Relaxed structures: TeSeO6

In TeSeO6, every Se atom was replaced by S or W. Each began in the structure of TeSeO6, and the atoms and the lattice relaxed within its symmetry.

TeSeO6 (R-3), relaxed in r2SCAN (our DFT code):
{"group": "R-3", "cell": {"a": 4.786, "c": 12.636}, "sites": [["O", "18f", 0.0156, 0.3669, 0.2472], ["Se", "3b", 0, 0, 0.5], ["Te", "3a", 0, 0, 0]]}

TeSeO6 (R-3), relaxed in PBEsol (VASP):
{"group": "R-3", "cell": {"a": 4.816, "c": 12.704}, "sites": [["O", "18f", 0.0136, 0.6961, 0.5806], ["Se", "3b", 0, 0, 0.5], ["Te", "3a", 0, 0, 0]]}

TeSeO6 (R-3), relaxed in LDA (our DFT code):
{"group": "R-3", "cell": {"a": 4.744, "c": 12.593}, "sites": [["O", "18f", 0.0115, 0.317, 0.5805], ["Se", "3b", 0, 0, 0.5], ["Te", "3a", 0, 0, 0]]}

TeSO6 (R-3), relaxed in r2SCAN (our DFT code):
{"group": "R-3", "cell": {"a": 4.637, "c": 12.205}, "sites": [["O", "18f", 0.0122, 0.7112, 0.5772], ["S", "3b", 0, 0, 0.5], ["Te", "3a", 0, 0, 0]]}

TeSO6 (R-3), relaxed in LDA (our DFT code):
{"group": "R-3", "cell": {"a": 4.597, "c": 12.158}, "sites": [["O", "18f", 0.0062, 0.707, 0.5768], ["S", "3b", 0, 0, 0.5], ["Te", "3a", 0, 0, 0]]}

WTeO6 (R-3), relaxed in LDA (our DFT code):
{"group": "R-3", "cell": {"a": 5.014, "c": 13.062}, "sites": [["O", "18f", 0.0004, 0.3894, 0.2494], ["Te", "3a", 0, 0, 0], ["W", "3b", 0, 0, 0.5]]}

TeSO6 (R-3), held on the lattice of TeSeO6, relaxed in r2SCAN (our DFT code):
{"group": "R-3", "cell": {"a": 4.786, "c": 12.637}, "sites": [["O", "18f", 0.0272, 0.7243, 0.5763], ["S", "3b", 0, 0, 0.5], ["Te", "3a", 0, 0, 0]]}

TeSO6 (R-3), held on the lattice of TeSeO6, relaxed in PBEsol (VASP):
{"group": "R-3", "cell": {"a": 4.816, "c": 12.704}, "sites": [["O", "18f", 0.0241, 0.7231, 0.5756], ["S", "3b", 0, 0, 0.5], ["Te", "3a", 0, 0, 0]]}

TeSO6 (R-3), held on the lattice of TeSeO6, relaxed in LDA (our DFT code):
{"group": "R-3", "cell": {"a": 4.745, "c": 12.594}, "sites": [["O", "18f", 0.0221, 0.3012, 0.5757], ["S", "3b", 0, 0, 0.5], ["Te", "3a", 0, 0, 0]]}
